Relaxed structures: AgIn2

Films of AgIn2 with (100) faces were cut to different thicknesses. Each has the bulk's composition, and bare surfaces. The in-plane lattice was held at the bulk's, and all atoms relaxed.

The (100) surface of AgIn2 (I4/mcm), 6.8 Å film, relaxed in r2SCAN:
12
Lattice="6.8947 0 0 0 5.658 0 0 0 18.504" pbc="T T F"
In 5.761 0 6.465
In 1.134 2.829 6.465
Ag 3.447 1.414 7.649
Ag 3.447 4.243 7.649
In 1.092 0 8.537
In 5.803 2.829 8.537
In 4.539 0 9.967
In 2.356 2.829 9.967
Ag 0 1.414 10.855
Ag 0 4.243 10.855
In 2.313 0 12.039
In 4.581 2.829 12.039

The (100) surface of AgIn2 (I4/mcm), 6.8 Å film, relaxed in PBEsol:
12
Lattice="6.8266 0 0 0 5.6014 0 0 0 18.504" pbc="T T F"
In 5.709 0 6.508
In 1.117 2.801 6.508
Ag 3.413 1.4 7.637
Ag 3.413 4.201 7.637
In 1.092 0 8.554
In 5.734 2.801 8.554
In 4.506 0 9.95
In 2.321 2.801 9.95
Ag 0 1.4 10.867
Ag 0 4.201 10.867
In 2.296 0 11.996
In 4.531 2.801 11.996

The (100) surface of AgIn2 (I4/mcm), 10.2 Å film, relaxed in r2SCAN:
18
Lattice="6.8947 0 0 0 5.658 0 0 0 21.8996" pbc="T T F"
In 5.729 0 6.741
In 1.165 2.829 6.741
Ag 3.447 1.414 7.669
Ag 3.447 4.243 7.669
In 1.143 0 8.564
In 5.751 2.829 8.564
In 4.57 0 9.987
In 2.325 2.829 9.987
Ag 0 1.414 10.95
Ag 0 4.243 10.95
In 2.325 0 11.913
In 4.57 2.829 11.913
In 5.751 0 13.336
In 1.143 2.829 13.336
Ag 3.447 1.414 14.231
Ag 3.447 4.243 14.231
In 1.165 0 15.158
In 5.729 2.829 15.158

The (100) surface of AgIn2 (I4/mcm), 10.2 Å film, relaxed in PBEsol:
18
Lattice="6.8266 0 0 0 5.6014 0 0 0 21.8996" pbc="T T F"
In 5.705 0 6.757
In 1.121 2.801 6.757
Ag 3.413 1.4 7.64
Ag 3.413 4.201 7.64
In 1.153 0 8.611
In 5.673 2.801 8.611
In 4.508 0 9.964
In 2.319 2.801 9.964
Ag 0 1.4 10.95
Ag 0 4.201 10.95
In 2.319 0 11.936
In 4.508 2.801 11.936
In 5.673 0 13.289
In 1.153 2.801 13.289
Ag 3.413 1.4 14.259
Ag 3.413 4.201 14.259
In 1.121 0 15.143
In 5.705 2.801 15.143

The (100) surface of AgIn2 (I4/mcm), 13.6 Å film, relaxed in r2SCAN:
24
Lattice="6.8947 0 0 0 5.658 0 0 0 25.2951" pbc="T T F"
In 5.799 0 6.492
In 1.096 2.829 6.492
Ag 3.447 1.414 7.527
Ag 3.447 4.243 7.527
In 1.124 0 8.565
In 5.771 2.829 8.565
In 4.614 0 9.803
In 2.281 2.829 9.803
Ag 0 1.414 10.997
Ag 0 4.243 10.997
In 2.435 0 11.866
In 4.46 2.829 11.866
In 5.882 0 13.429
In 1.012 2.829 13.429
Ag 3.447 1.414 14.298
Ag 3.447 4.243 14.298
In 1.167 0 15.492
In 5.728 2.829 15.492
In 4.571 0 16.73
In 2.323 2.829 16.73
Ag 0 1.414 17.769
Ag 0 4.243 17.769
In 2.351 0 18.803
In 4.543 2.829 18.803

The (100) surface of AgIn2 (I4/mcm), 13.6 Å film, relaxed in PBEsol:
24
Lattice="6.8266 0 0 0 5.6014 0 0 0 25.2951" pbc="T T F"
In 5.733 0 6.573
In 1.094 2.801 6.573
Ag 3.413 1.4 7.555
Ag 3.413 4.201 7.555
In 1.129 0 8.59
In 5.697 2.801 8.59
In 4.492 0 9.875
In 2.335 2.801 9.875
Ag 0 1.4 10.938
Ag 0 4.201 10.938
In 2.357 0 11.972
In 4.47 2.801 11.972
In 5.77 0 13.323
In 1.057 2.801 13.323
Ag 3.413 1.4 14.357
Ag 3.413 4.201 14.357
In 1.079 0 15.421
In 5.748 2.801 15.421
In 4.543 0 16.705
In 2.284 2.801 16.705
Ag 0 1.4 17.74
Ag 0 4.201 17.74
In 2.32 0 18.722
In 4.507 2.801 18.722
